Trigonal W2RhCuAl8 from first principles

This crystal was derived from W2AgCuAl8 (P312; itself made from WAl5 by substitution) by replacing Ag by Rh.

Method
Our DFT code relaxed the cell in r2SCAN, with our DFT code's soft PAW datasets, plane waves to 500 eV, Gaussian smearing of 0.1 eV. A copy was also relaxed with PBEsol (our DFT code).

Computing times, on virtual CPUs of a shared AMD EPYC server
Method | k-points | One run
r2SCAN (our DFT code) | 7×7×4 | 48 s on 1 CPU
PBEsol (our DFT code) | 7×7×4 | 32 s on 1 CPU
r2SCAN+rVV10 (VASP) | 7×7×4 | not given
MS-B86bl (VASP) | 7×7×4 | not given
HSE06 (our DFT code) | 7×7×4 | 85 s on 4 CPUs
One run is the wall time to compute the 12-atom cell from scratch, at fixed geometry with those k-points, plus any analysis of its bands, orbitals and charges, which differs between methods.

The resistivity is only the part that phonons cause in a perfect, ordered crystal, by the Boltzmann equation with harmonic phonons and no thermal expansion. In tests, half of 74 compounds measured 1.1 to 2 times r2SCAN's value, or 1.2 to 2.1 times PBEsol's, in part from their defects. A quarter measured more, carbides often several times as much, and a few about a third less than was computed. Spin-orbit coupling is left out, and can matter with W: in tests with Ta, W, Re, Ir and Pt, leaving it out put the resistivity 4 to 36% low. The mean over directions is the inverse of the mean conductivity, and is near a polycrystal's value.

Structure
{"space_group": "P312 (No. 149)", "abc_angstrom": [4.839, 4.839, 8.673], "angles": [90, 90, 120], "sites": [["Al", "1b", 0, 0, 0.5], ["Al", "1a", 0, 0, 0], ["Al", "6l", 0.3421, 0.0029, 0.2518], ["Cu", "1d", 0.3333, 0.6667, 0.5], ["Rh", "1e", 0.6667, 0.3333, 0], ["W", "1c", 0.3333, 0.6667, 0], ["W", "1f", 0.6667, 0.3333, 0.5]]}

Properties
Method | Formation energy (eV/atom) | Volume per atom (Å³) | Resistivity from phonons at 300 K (mean over directions), in μΩ cm | Bulk modulus (GPa)
r2SCAN | −0.156 | 14.66 | 87 | n/a
PBEsol | −0.140 | 14.62 | 93 | 149

It has no band gap in r2SCAN, and the states at the Fermi level are mainly W d and Al p. It has none in HSE06 either.

Stability
At 0 K, r2SCAN finds no imaginary vibration in a supercell of 96 atoms.